Computed properties of Fe4IrPdSi2 (P-4m2)

This crystal was modelled from Fe4IrNiSi2 (P-4m2) by replacing Ni by Pd.

Method
PBEsol: plane-wave DFT (VASP), gave the structure
HSE06: hybrid DFT (our DFT code), at the PBEsol geometry

Computing times, on virtual CPUs of a shared AMD EPYC server
Method | k-points | One run
PBEsol (VASP) | 10×10×7 | not given
TM (VASP) | 10×10×7 | not given
r2SCAN (our DFT code) | 10×10×7 | 1.9 min on 1 CPU
HSE06 (our DFT code) | 8×8×6 | 66 s on 12 CPUs
One run is the wall time to compute the 8-atom cell from scratch, at fixed geometry with those k-points, plus any analysis of its bands, orbitals and charges, which differs between methods.

The anisotropy is the energy with the spins across an axis, as a mean over such directions, less that with them along it. Here that axis is the crystal's main axis of symmetry. It is the spin-orbit part alone, with no dipolar or shape energy, for a perfectly ordered crystal at 0 K, from the magnetic force theorem on a finer k-mesh than the one listed (in the first method, 16×16×11). In tests on 17 metals, PBEsol gave the measured sign for 16, but came within a factor of two for only 10. HSE06 tends to make a metal's bands too wide and its moments too large, so a GGA is often nearer to measurement. The spins were started parallel, and another order may lie lower.

Structure
data_Fe4IrPdSi2
_symmetry_space_group_name_H-M 'P-4m2'
_symmetry_Int_Tables_number 115
_cell_length_a 4.062
_cell_length_b 4.062
_cell_length_c 5.832
_cell_angle_alpha 90
_cell_angle_beta 90
_cell_angle_gamma 90
loop_
_atom_site_label
_atom_site_fract_x
_atom_site_fract_y
_atom_site_fract_z
Si1 0.5 0 0.2515
Fe1 0 0 0
Fe2 0.5 0.5 0.5
Fe3 0 0.5 0.2532
Pd1 0.5 0.5 0
Ir1 0 0 0.5

Properties
Method | Formation energy (eV/atom) | Spin moment per atom (μB) | Volume per atom (Å³) | Magnetocrystalline anisotropy (positive for an easy axis), in meV/atom
PBEsol | −0.314 | 1.19 | 12.03 | 0.030
HSE06 | n/a | 1.41 | n/a | n/a

It has no band gap in PBEsol, and the states at the Fermi level are mainly Fe d. It has none in HSE06 either. With levels on about a quarter more k-points along each axis than its usual fine mesh, PBEsol gives a magnetocrystalline anisotropy (positive for an easy axis) of 0.017 meV/atom. r2SCAN in our DFT code disagrees on the magnetocrystalline anisotropy (positive for an easy axis), giving −0.190 meV/atom. LDA in our DFT code disagrees on the magnetocrystalline anisotropy (positive for an easy axis), giving −0.164 meV/atom.

Stability
At 0 K, the machine-learned potential PET-OMat-S finds no imaginary vibration in a supercell of 64 atoms.